Computed properties of BeHgS2 (I-42d)

The starting structure is a calculated one from the Alexandria database (agm002800778).

How was it computed?
VASP relaxed the cell in HSE06, with PBE PAW potentials (Be, S, Hg), a 450 eV cutoff, Gaussian smearing of 0.02 eV, 25% exact exchange screened at 0.2 1/Å, Pulay mixing, and energies, forces and stresses corrected to twice the k-points along each axis by r2SCAN's change. A copy was also relaxed with r2SCAN (VASP) and the machine-learned potential MACE-MPA-0+D3(BJ).

Computing times, on virtual CPUs of a shared Intel Xeon server
Method | k-points | One run
HSE06 (VASP) | 3×3×3 | 8.2 min on 1 CPU
r2SCAN (VASP) | 7×7×7 | 3.8 min on 1 CPU
r2SCAN+D3(BJ) (VASP) | 7×7×7 | 6.2 min on 1 CPU
TASK (VASP) | 7×7×7 | 4 min on 1 CPU
MACE-MPA-0+D3(BJ) | n/a | under 1 s on 1 CPU
One run is the wall time to compute the 8-atom cell from scratch, at fixed geometry with those k-points, plus any analysis of its bands, orbitals and charges, which differs between methods. Semilocal runs correct the energies, forces and stresses of HSE06 (VASP) for a coarse k-mesh, and a single run's time leaves them out.

Spin-orbit coupling is left out of the properties listed below, though the crystal holds Hg. The formation energy's elemental references include the S8 molecule. The HSE06 k-mesh is coarse, which can put its gap about 0.05 eV off.

Where are the atoms?
The crystal is tetragonal (I-42d). Its primitive cell in fractional coordinates:
a, b, c = 6.424, 6.424, 6.424 Å; α, β, γ = 129.67°, 129.67°, 73.93°
Be 0.25 0.75 0.5
Be 0.5 0.5 0
S 0.5573 0.625 0.4323
S 0.375 0.8073 0.9323
S 0.1927 0.125 0.5677
S 0.875 0.4427 0.0677
Hg 0.75 0.25 0.5
Hg 0 0 0

What is known of its stability?
At 0 K, PBEsol in the program VASP finds no imaginary vibration at the zone centre.

What does the calculation predict?
Band gap (eV): HSE06 gives 2.57, r2SCAN gives 1.90
Formation energy (eV/atom): HSE06 gives −0.656, r2SCAN gives −0.682, MACE-MPA-0+D3(BJ) gives −0.649
Volume per atom (Å³): HSE06 gives 19.14, r2SCAN gives 19.28, MACE-MPA-0+D3(BJ) gives 18.66
Bulk modulus (GPa): MACE-MPA-0+D3(BJ) gives 79

In HSE06 the gap is direct; the valence edge is mainly S p; the conduction edge is mainly Hg s, S s and S p.